Relaxed structures: CuGaO2

In CuGaO2, every Ga atom was replaced by Al, Sc or In. Each began in the structure of CuGaO2, and the atoms and the lattice relaxed within its symmetry.

CuAlO2 (P3m1), held on the lattice of CuGaO2, relaxed in PBE (VASP):
{"group": "P3m1", "cell": {"a": 3.245, "c": 5.507}, "sites": [["Al", "1c", "2/3", "1/3", 0.0166], ["Cu", "1a", 0, 0, 0.4825], ["O", "1a", 0, 0, 0.9276], ["O", "1c", "2/3", "1/3", 0.3339]]}
